Crystal record: K3RbCu2Au2Cl4Br8 (P-4m2)

This crystal was derived from Rb2CuAuCl2Br4 (I4/mmm) by replacing 75% of the Rb by K in an ordered pattern.

VASP relaxed the cell in HSE06, with PBE PAW potentials (Cl, K_sv, Cu, Br, Rb_sv, Au), a 500 eV cutoff, Gaussian smearing of 0.02 eV, 25% exact exchange screened at 0.2 1/Å, and energies, forces and stresses corrected to twice the k-points along each axis by r2SCAN's change. A copy was also relaxed with r2SCAN (VASP).

Computing times, on virtual CPUs of a shared Intel Xeon server
Method | k-points | One run
HSE06 (VASP) | 2×2×2 | not given
r2SCAN (VASP) | 3×3×2 | not given
TASK (GPAW) | 3×3×2 | 6.1 min on 6 CPUs
r2SCANh (VASP) | 2×2×1 | not given
One run is the wall time to compute the 20-atom cell from scratch, at fixed geometry with those k-points, plus any analysis of its bands, orbitals and charges, which differs between methods. Semilocal runs correct the energies, forces and stresses of HSE06 (VASP) for a coarse k-mesh, and a single run's time leaves them out.

A machine-learned potential finds that this structure, once disturbed, distorts and gains at least 16 meV per atom. The formation energy's elemental references include the Br2 molecule. The HSE06 k-mesh is coarse, which can put its gap about 0.05 eV off.

data_K3RbCu2Au2Cl4Br8
_symmetry_space_group_name_H-M 'P-4m2'
_symmetry_Int_Tables_number 115
_cell_length_a 7.588
_cell_length_b 7.588
_cell_length_c 10.782
_cell_angle_alpha 90
_cell_angle_beta 90
_cell_angle_gamma 90
loop_
_atom_site_label
_atom_site_fract_x
_atom_site_fract_y
_atom_site_fract_z
Cl1 0 0.5 0.4485
Cl2 0 0.5 0.0501
Cu1 0 0.5 0.2494
Br1 0.2713 0.2299 0.2531
K1 0 0 0.5
K2 0.5 0.5 0
K3 0.5 0.5 0.5
Rb1 0 0 0
Au1 0.5 0 0.2522

Property | HSE06 | r2SCAN
Band gap (eV) | 1.14 | 0.37
Formation energy (eV/atom) | −1.051 | −1.175
Volume per atom (Å³) | 31.04 | 29.47
Harmonic-mean electron mass (m_e) | n/a | 0.218

In HSE06 the conduction edge is mainly Br p and Au d. In VASP, PBEsol gives a band gap of 0.35 eV (while in GPAW it gives 0.26 eV).

At 0 K, the machine-learned potential MACE-MPA-0+D3(BJ) finds it unstable, with imaginary vibration at the zone centre (down to 39i cm⁻¹).